Relaxed structures: CoI3

Sheets with different numbers of (001) layers were taken from layered CoI3, stacked as in the bulk. Each sheet stands free in vacuum, and its atoms and in-plane lattice relaxed.

A sheet of CoI3 (C2/m), 1 layer, relaxed in r2SCAN+rVV10:
8
Lattice="6.6428 -0.0017 0 -3.3199 5.7537 0 0 0 16.016" pbc="T T F"
I 2.854 0.809 6.539
I -0.724 2.877 6.539
I 2.855 4.942 6.539
Co 4.982 0.958 8.008
Co -1.659 4.794 8.008
I 0.468 0.81 9.477
I 4.047 2.875 9.477
I 0.469 4.943 9.477

A sheet of CoI3 (C2/m), 1 layer, relaxed in rVV10:
8
Lattice="6.7078 -0.0018 0 -3.3524 5.81 0 0 0 16.016" pbc="T T F"
I 2.876 0.827 6.511
I -0.72 2.905 6.511
I 2.877 4.98 6.511
Co 5.031 0.967 8.008
Co -1.676 4.841 8.008
I 0.478 0.828 9.505
I 4.076 2.903 9.505
I 0.479 4.981 9.505

A sheet of CoI3 (C2/m), 2 layers, relaxed in r2SCAN+rVV10:
16
Lattice="6.642 -0.0014 0 -3.3192 5.7531 0 0 0 22.4453" pbc="T T F"
I 2.856 0.814 6.503
I -0.722 2.881 6.503
I 2.859 4.948 6.499
Co 4.983 0.961 7.971
Co -1.657 4.797 7.971
I 4.042 2.879 9.434
I 0.475 4.939 9.434
I 0.47 0.814 9.453
I 4.916 1.128 13.011
I 1.845 3.194 12.993
I -1.479 4.822 13.011
Co 3.974 3.046 14.474
Co 0.653 4.964 14.474
I 3.037 1.127 15.943
I -0.541 3.194 15.943
I 2.78 4.812 15.946

A sheet of CoI3 (C2/m), 2 layers, relaxed in rVV10:
16
Lattice="6.7126 -0.0014 0 -3.3545 5.8143 0 0 0 22.4453" pbc="T T F"
I 2.878 0.824 6.504
I -0.723 2.905 6.504
I 2.88 4.985 6.501
Co 5.031 0.963 7.999
Co -1.679 4.84 7.999
I 0.48 0.831 9.507
I 4.063 2.901 9.483
I 0.484 4.969 9.483
I 1.86 3.22 12.938
I 4.989 1.148 12.962
I -1.498 4.896 12.962
Co 4.021 3.086 14.446
Co 0.665 5.025 14.446
I 3.063 1.146 15.941
I -0.537 3.226 15.941
I 2.818 4.879 15.944

A sheet of CoI3 (C2/m), 3 layers, relaxed in r2SCAN+rVV10:
24
Lattice="6.6424 -0.0012 0 -3.3192 5.7536 0 0 0 28.8747" pbc="T T F"
I 2.858 0.816 6.489
I -0.72 2.883 6.489
I 2.86 4.951 6.485
Co 4.985 0.963 7.956
Co -1.656 4.799 7.956
I 0.472 0.817 9.438
I 4.043 2.882 9.419
I 0.477 4.942 9.419
I 4.92 1.132 12.978
I 1.849 3.2 12.955
I -1.477 4.827 12.978
Co 3.976 3.049 14.437
Co 0.655 4.968 14.437
I 3.031 1.131 15.897
I -0.534 3.191 15.897
I 2.783 4.817 15.92
I 0.836 1.448 19.437
I 4.155 3.075 19.456
I 0.588 5.135 19.456
Co 2.966 1.3 20.918
Co -0.355 3.219 20.918
I 5.093 1.447 22.386
I 1.771 3.066 22.39
I -1.291 5.135 22.386

A sheet of CoI3 (C2/m), 3 layers, relaxed in rVV10:
24
Lattice="6.7156 -0.001 0 -3.3556 5.8171 0 0 0 28.8747" pbc="T T F"
I 2.88 0.826 6.512
I -0.723 2.907 6.512
I 2.883 4.99 6.509
Co 5.035 0.965 8.007
Co -1.679 4.843 8.007
I 0.48 0.832 9.514
I 4.066 2.905 9.49
I 0.485 4.974 9.49
I 1.861 3.222 12.929
I 4.99 1.146 12.956
I -1.5 4.895 12.956
Co 4.021 3.083 14.437
Co 0.662 5.023 14.437
I 3.048 1.142 15.919
I -0.533 3.211 15.919
I 2.821 4.884 15.946
I 0.842 1.458 19.36
I 4.198 3.132 19.385
I 0.616 5.201 19.385
Co 3.004 1.324 20.868
Co -0.354 3.263 20.868
I 5.158 1.463 22.362
I 1.8 3.116 22.366
I -1.31 5.199 22.362
